Relaxed structures: Li10N3Br

One point defect at a time was put into Li10N3Br: Li vacancy (12-fold site); Xe interstitial. The perfect cell has 28 atoms. Its lattice was held, and the atoms relaxed.

Li10N3Br (P-6m2), relaxed in BLYP (VASP):
{"group": "P-6m2", "cell": {"a": 7.447, "c": 3.885}, "sites": [["Br", "1b", 0, 0, 0.5], ["Li", "1e", "2/3", "1/3", 0], ["Li", "3j", 0.2218, 0.4435, 0], ["Li", "3j", 0.3385, 0.1693, 0], ["Li", "3k", 0.5076, 0.0153, 0.5], ["N", "3j", 0.5083, 0.0166, 0]]}

Li10N3Br (P-6m2), relaxed in MS2 (VASP):
{"group": "P-6m2", "cell": {"a": 7.324, "c": 3.826}, "sites": [["Br", "1b", 0, 0, 0.5], ["Li", "1e", "2/3", "1/3", 0], ["Li", "3j", 0.2215, 0.4431, 0], ["Li", "3j", 0.336, 0.168, 0], ["Li", "3k", 0.5081, 0.0163, 0.5], ["N", "3j", 0.5086, 0.0172, 0]]}

Li10N3Br (P-6m2), relaxed in PBEsol+D3 (SIESTA):
{"group": "P-6m2", "cell": {"a": 7.346, "c": 3.829}, "sites": [["Br", "1b", 0, 0, 0.5], ["Li", "1e", "2/3", "1/3", 0], ["Li", "3j", 0.2212, 0.4425, 0], ["Li", "3j", 0.3307, 0.1654, 0], ["Li", "3k", 0.5087, 0.0175, 0.5], ["N", "3j", 0.5088, 0.0176, 0]]}

A neutral Li vacancy (12-fold site) in Li10N3Br (P-6m2), 28-atom cell, spin-polarized, relaxed in HSE06 (our DFT code):
{"group": "Amm2", "cell": {"a": 7.668, "b": 7.332, "c": 12.7}, "sites": [["Br", "2a", 0, 0, 0.3288], ["Br", "2b", 0.5, 0, 0.339], ["Li", "2b", 0.5, 0, 0.8257], ["Li", "4c", 0.2385, 0, 0.1643], ["Li", "4c", 0.2408, 0, 0.9994], ["Li", "4c", 0.267, 0, 0.558], ["Li", "4d", 0, 0.2461, 0.067], ["Li", "4e", 0.5, 0.2283, 0.0894], ["Li", "8f", 0.2178, 0.169, 0.7243], ["Li", "8f", 0.258, 0.2484, 0.9186], ["N", "4c", 0.2572, 0, 0.8417], ["N", "8f", 0.2482, 0.2375, 0.08]]}

A neutral Li vacancy (12-fold site) in Li10N3Br (P-6m2), 28-atom cell, spin-polarized, relaxed in PBEsol (our DFT code):
{"group": "Amm2", "cell": {"a": 7.661, "b": 7.339, "c": 12.711}, "sites": [["Br", "2a", 0, 0, 0.6627], ["Br", "2b", 0.5, 0, 0.6707], ["Li", "2a", 0, 0, 0.1804], ["Li", "4c", 0.2253, 0, 0.4396], ["Li", "4c", 0.2618, 0, 0.0014], ["Li", "4c", 0.2709, 0, 0.8351], ["Li", "4d", 0, 0.2212, 0.9056], ["Li", "4e", 0.5, 0.2462, 0.4386], ["Li", "8f", 0.2312, 0.2499, 0.0817], ["Li", "8f", 0.2881, 0.1694, 0.2747], ["N", "4c", 0.2426, 0, 0.1582], ["N", "8f", 0.252, 0.2371, 0.9197]]}

A neutral Li vacancy (12-fold site) in Li10N3Br (P-6m2), 28-atom cell, spin-polarized, relaxed in r2SCAN (our DFT code):
{"group": "Amm2", "cell": {"a": 7.692, "b": 7.362, "c": 12.752}, "sites": [["Br", "2a", 0, 0, 0.6601], ["Br", "2b", 0.5, 0, 0.6718], ["Li", "2a", 0, 0, 0.1767], ["Li", "4c", 0.2296, 0, 0.441], ["Li", "4c", 0.2596, 0, 0.0011], ["Li", "4c", 0.2662, 0, 0.8358], ["Li", "4d", 0, 0.2255, 0.9082], ["Li", "4e", 0.5, 0.2494, 0.9355], ["Li", "8f", 0.2369, 0.249, 0.0815], ["Li", "8f", 0.2847, 0.1691, 0.2753], ["N", "4c", 0.242, 0, 0.1583], ["N", "8f", 0.2519, 0.2373, 0.9199]]}

A neutral Li vacancy (12-fold site) in Li10N3Br (P-6m2), 28-atom cell, spin-polarized, relaxed in BLYP (VASP):
{"group": "Amm2", "cell": {"a": 7.769, "b": 7.447, "c": 12.899}, "sites": [["Br", "2a", 0, 0, 0.6612], ["Br", "2b", 0.5, 0, 0.6708], ["Li", "2a", 0, 0, 0.1687], ["Li", "4c", 0.2403, 0, 0.4436], ["Li", "4c", 0.2551, 0, 0.0005], ["Li", "4c", 0.2566, 0, 0.836], ["Li", "4d", 0, 0.2343, 0.9143], ["Li", "4e", 0.5, 0.2419, 0.928], ["Li", "8f", 0.2475, 0.2462, 0.0819], ["Li", "8f", 0.2729, 0.1671, 0.2762], ["N", "4c", 0.241, 0, 0.1581], ["N", "8f", 0.2517, 0.2376, 0.9202]]}

A neutral Li vacancy (12-fold site) in Li10N3Br (P-6m2), 28-atom cell, spin-polarized, relaxed in MS2 (VASP):
{"group": "Amm2", "cell": {"a": 7.652, "b": 7.324, "c": 12.685}, "sites": [["Br", "2a", 0, 0, 0.3397], ["Br", "2b", 0.5, 0, 0.3281], ["Li", "2a", 0, 0, 0.8207], ["Li", "4c", 0.2286, 0, 0.5596], ["Li", "4c", 0.2608, 0, 0.999], ["Li", "4c", 0.2671, 0, 0.1644], ["Li", "4d", 0, 0.2246, 0.0923], ["Li", "4e", 0.5, 0.2494, 0.5639], ["Li", "8f", 0.2355, 0.249, 0.9187], ["Li", "8f", 0.2863, 0.169, 0.7247], ["N", "4c", 0.2428, 0, 0.8419], ["N", "8f", 0.2519, 0.2372, 0.0802]]}

A neutral Li vacancy (12-fold site) in Li10N3Br (P-6m2), 28-atom cell, spin-polarized, relaxed in PBEsol+D3 (SIESTA):
{"group": "Amm2", "cell": {"a": 7.659, "b": 7.346, "c": 12.723}, "sites": [["Br", "2a", 0, 0, 0.6668], ["Br", "2b", 0.5, 0, 0.668], ["Li", "2a", 0, 0, 0.1841], ["Li", "4c", 0.2203, 0, 0.4374], ["Li", "4c", 0.2649, 0, 0.002], ["Li", "4c", 0.2756, 0, 0.8339], ["Li", "4d", 0, 0.2165, 0.902], ["Li", "4e", 0.5, 0.2416, 0.4429], ["Li", "8f", 0.2257, 0.2474, 0.582], ["Li", "8f", 0.2952, 0.1705, 0.2741], ["N", "4c", 0.2449, 0, 0.1587], ["N", "8f", 0.2522, 0.2371, 0.9194]]}

A neutral Xe interstitial in Li10N3Br (P-6m2), 28-atom cell, relaxed in HSE06 (our DFT code):
29
Lattice="7.3324 0 0 -3.6662 6.35 0 0 0 7.6683" pbc="T T T"
N 3.666 4.349 0.004
Li 0 0.018 0.103
Li 1.879 0.981 1.917
Li 5.453 0.981 1.917
Xe 0 2.791 1.918
Li 3.666 4.232 1.917
Br 0 5.751 1.916
Li 0 0.018 3.728
N 3.666 4.348 3.83
Li -1.855 5.361 3.843
Li 1.855 5.361 3.843
Li 3.666 0.762 3.868
N 1.728 1.019 3.932
N 5.605 1.019 3.932
Li 2.42 2.837 3.984
Li 4.912 2.837 3.984
Li 0 1.953 4.403
Li 1.896 0.843 5.751
Li 5.436 0.843 5.751
Br 0 4.233 5.752
Li 3.666 4.504 5.751
Li 0 1.954 7.101
Li 2.42 2.838 7.518
Li 4.912 2.838 7.518
Li 3.666 0.764 7.634
N 1.727 1.02 7.57
N 5.605 1.02 7.57
Li -1.854 5.362 7.66
Li 1.854 5.362 7.66

A neutral Xe interstitial in Li10N3Br (P-6m2), 28-atom cell, relaxed in PBEsol (our DFT code):
29
Lattice="7.3386 0 0 -3.6693 6.3554 0 0 0 7.6606" pbc="T T T"
N 3.669 4.356 0.003
Li -1.843 5.353 0.01
Li 1.843 5.353 0.01
Li 0 0.02 0.138
Li 1.899 1.004 1.915
Li 5.439 1.004 1.915
Xe 0 2.793 1.915
Li 3.669 4.203 1.915
Br 0 5.753 1.915
Li 0 0.021 3.692
N 3.669 4.357 3.827
Li -1.843 5.354 3.82
Li 1.843 5.354 3.82
Li 3.669 0.768 3.872
N 1.726 1.019 3.921
N 5.613 1.019 3.921
Li 2.42 2.843 4.008
Li 4.918 2.843 4.008
Li 0 1.965 4.41
Li 1.888 0.814 5.745
Li 5.451 0.814 5.745
Br 0 4.249 5.747
Li 3.669 4.553 5.745
Li 0 1.964 7.082
Li 2.42 2.842 7.483
Li 4.918 2.842 7.483
Li 3.669 0.767 7.619
N 1.726 1.018 7.569
N 5.613 1.018 7.569

A neutral Xe interstitial in Li10N3Br (P-6m2), 28-atom cell, relaxed in r2SCAN (our DFT code):
29
Lattice="7.3624 0 0 -3.6812 6.376 0 0 0 7.6922" pbc="T T T"
N 3.681 4.367 0.004
Li 0 0.015 0.097
Li 1.883 0.989 1.923
Li 5.479 0.989 1.923
Xe 0 2.807 1.924
Li 3.681 4.244 1.923
Br 0 5.784 1.922
Li 0 0.015 3.748
N 3.681 4.366 3.842
Li -1.856 5.382 3.849
Li 1.856 5.382 3.849
Li 3.681 0.77 3.877
N 1.733 1.021 3.945
N 5.63 1.021 3.945
Li 2.428 2.849 4.002
Li 4.934 2.849 4.002
Li 0 1.963 4.416
Li 1.905 0.842 5.769
Li 5.457 0.842 5.769
Br 0 4.247 5.771
Li 3.681 4.526 5.769
Li 0 1.963 7.124
Li 2.428 2.85 7.536
Li 4.934 2.85 7.536
N 1.732 1.022 7.594
N 5.63 1.022 7.594
Li 3.681 0.772 7.661
Li -1.855 5.382 7.69
Li 1.855 5.382 7.69

A neutral Xe interstitial in Li10N3Br (P-6m2), 28-atom cell, relaxed in BLYP (VASP):
29
Lattice="7.4474 0 0 -3.7237 6.4497 0 0 0 7.7691" pbc="T T T"
N 3.724 4.414 0.002
Li 0 0.018 0.075
Li 1.9 0.981 1.942
Li 5.548 0.981 1.942
Xe 0 2.849 1.943
Li 3.724 4.326 1.942
Br 0 5.85 1.942
Li 0 0.017 3.808
Li 3.724 0.767 3.928
N 3.724 4.413 3.883
Li -1.896 5.453 3.919
Li 1.896 5.453 3.919
N 1.754 1.034 3.988
N 5.693 1.034 3.988
Li 2.468 2.873 4.015
Li 4.98 2.873 4.015
Li 0 1.983 4.452
Li 1.924 0.893 5.827
Li 5.523 0.893 5.827
Br 0 4.289 5.827
Li 3.724 4.524 5.827
Li 0 1.985 7.203
Li 2.468 2.874 7.638
Li 4.98 2.874 7.638
Li 3.724 0.769 7.726
N 1.754 1.036 7.665
N 5.693 1.036 7.665
Li -1.896 5.454 7.735
Li 1.896 5.454 7.735

A neutral Xe interstitial in Li10N3Br (P-6m2), 28-atom cell, relaxed in MS2 (VASP):
29
Lattice="7.3237 0 0 -3.6619 6.3425 0 0 0 7.6524" pbc="T T T"
N 3.662 4.347 0.004
Li -1.848 5.351 0
Li 1.848 5.351 0
Li 0 0.021 0.117
Li 1.887 0.989 1.913
Li 5.437 0.989 1.913
Xe 0 2.78 1.914
Li 3.662 4.211 1.913
Br 0 5.74 1.913
Li 0 0.021 3.708
N 3.662 4.347 3.822
Li -1.849 5.35 3.827
Li 1.849 5.35 3.827
Li 3.662 0.767 3.863
N 1.724 1.018 3.92
N 5.6 1.018 3.92
Li 2.419 2.835 3.989
Li 4.905 2.835 3.989
Li 0 1.955 4.408
Li 1.895 0.829 5.739
Li 5.429 0.829 5.739
Br 0 4.228 5.74
Li 3.662 4.52 5.739
Li 0 1.956 7.072
Li 2.419 2.835 7.489
Li 4.905 2.835 7.489
Li 3.662 0.768 7.616
N 1.724 1.018 7.559
N 5.6 1.018 7.559
